Relaxed structures: TaMoSe4

In TaMoSe4, every Ta atom was replaced by Nb or W. Each began in the structure of TaMoSe4, and the atoms and the lattice relaxed within its symmetry.

TaMoSe4 (P-6m2), relaxed in r2SCAN+rVV10 (VASP):
{"group": "P-6m2", "cell": {"a": 3.385, "c": 13.031}, "sites": [["Mo", "1f", "2/3", "1/3", 0.5], ["Se", "2h", "1/3", "2/3", 0.3747], ["Se", "2i", "2/3", "1/3", 0.1294], ["Ta", "1c", "1/3", "2/3", 0]]}

NbMoSe4 (P-6m2), relaxed in rev-vdW-DF2 (VASP):
{"group": "P-6m2", "cell": {"a": 3.376, "c": 12.878}, "sites": [["Mo", "1f", "2/3", "1/3", 0.5], ["Nb", "1c", "1/3", "2/3", 0], ["Se", "2h", "1/3", "2/3", 0.3719], ["Se", "2i", "2/3", "1/3", 0.1328]]}

NbMoSe4 (P-6m2), relaxed in r2SCAN+rVV10 (VASP):
{"group": "P-6m2", "cell": {"a": 3.393, "c": 12.988}, "sites": [["Mo", "1f", "2/3", "1/3", 0.5], ["Nb", "1c", "1/3", "2/3", 0], ["Se", "2h", "1/3", "2/3", 0.3746], ["Se", "2i", "2/3", "1/3", 0.1308]]}
